Relaxed structures: LiF2H

In LiF2H, one Li atom in 16 was replaced by Na or Cd. All runs used one cell of 64 atoms, in which the atoms and the lattice relaxed.

LiF2H (R-3m), relaxed in PBE (Quantum ESPRESSO):
{"group": "R-3m", "cell": {"a": 3.042, "c": 13.261}, "sites": [["F", "6c", 0, 0, 0.4135], ["H", "3b", 0, 0, 0.5], ["Li", "3a", 0, 0, 0]]}

LiF2H (R-3m), relaxed in BLYP (SIESTA):
{"group": "R-3m", "cell": {"a": 3.1, "c": 13.294}, "sites": [["F", "6c", 0, 0, 0.4128], ["H", "3b", 0, 0, 0.5], ["Li", "3a", 0, 0, 0]]}

Na substituting for Li in LiF2H (R-3m), 1 in 16, relaxed in PBE (Quantum ESPRESSO):
{"group": "R-3m", "cell": {"a": 12.308, "c": 13.296}, "sites": [["F", "6c", 0, 0, 0.4136], ["F", "18h", 0.0017, 0.5008, 0.4137], ["F", "18h", 0.0835, 0.167, 0.255], ["F", "18h", 0.0922, 0.1843, 0.0832], ["F", "36i", 0.0024, 0.2503, 0.4136], ["H", "3b", 0, 0, 0.5], ["H", "9d", 0, 0.5, 0.5], ["H", "18g", 0, 0.2492, 0.5], ["H", "18h", 0.0882, 0.1764, 0.1691], ["Li", "9e", 0, 0.5, 0], ["Li", "18f", 0, 0.2556, 0], ["Li", "18h", 0.083, 0.1659, 0.6662], ["Na", "3a", 0, 0, 0]]}

Na substituting for Li in LiF2H (R-3m), 1 in 16, relaxed in BLYP (SIESTA):
{"group": "R-3m", "cell": {"a": 12.517, "c": 13.322}, "sites": [["F", "6c", 0, 0, 0.4128], ["F", "18h", 0.0018, 0.5009, 0.4129], ["F", "18h", 0.0836, 0.1672, 0.2553], ["F", "18h", 0.0916, 0.1832, 0.0819], ["F", "36i", 0.0021, 0.2503, 0.4129], ["H", "3b", 0, 0, 0.5], ["H", "9d", 0, 0.5, 0.5], ["H", "18g", 0, 0.2494, 0.5], ["H", "18h", 0.088, 0.1759, 0.1685], ["Li", "9e", 0, 0.5, 0], ["Li", "18f", 0, 0.2551, 0], ["Li", "18h", 0.0831, 0.1662, 0.6664], ["Na", "3a", 0, 0, 0]]}

Cd substituting for Li in LiF2H (R-3m), 1 in 16, spin-polarized, relaxed in PBE (Quantum ESPRESSO):
{"group": "R-3m", "cell": {"a": 12.481, "c": 13.322}, "sites": [["Cd", "3a", 0, 0, 0], ["F", "6c", 0, 0, 0.4137], ["F", "18h", 0.0044, 0.5022, 0.4138], ["F", "18h", 0.0832, 0.1663, 0.2569], ["F", "18h", 0.1019, 0.2038, 0.0873], ["F", "36i", 0.0057, 0.2511, 0.4138], ["H", "3b", 0, 0, 0.5], ["H", "9d", 0, 0.5, 0.5], ["H", "18g", 0, 0.2485, 0.5], ["H", "18h", 0.0921, 0.1843, 0.1728], ["Li", "9e", 0, 0.5, 0], ["Li", "18f", 0, 0.2616, 0], ["Li", "18h", 0.0826, 0.1652, 0.6657]]}

Cd substituting for Li in LiF2H (R-3m), 1 in 16, spin-polarized, relaxed in BLYP (SIESTA):
{"group": "R-3m", "cell": {"a": 12.694, "c": 13.344}, "sites": [["Cd", "3a", 0, 0, 0], ["F", "6c", 0, 0, 0.4129], ["F", "18h", 0.0049, 0.5025, 0.4131], ["F", "18h", 0.0833, 0.1666, 0.257], ["F", "18h", 0.1022, 0.2044, 0.086], ["F", "36i", 0.0054, 0.2507, 0.413], ["H", "3b", 0, 0, 0.5], ["H", "9d", 0, 0.5, 0.5], ["H", "18g", 0, 0.2484, 0.5], ["H", "18h", 0.0923, 0.1845, 0.1727], ["Li", "9e", 0, 0.5, 0], ["Li", "18f", 0, 0.2605, 0], ["Li", "18h", 0.083, 0.1661, 0.6654]]}
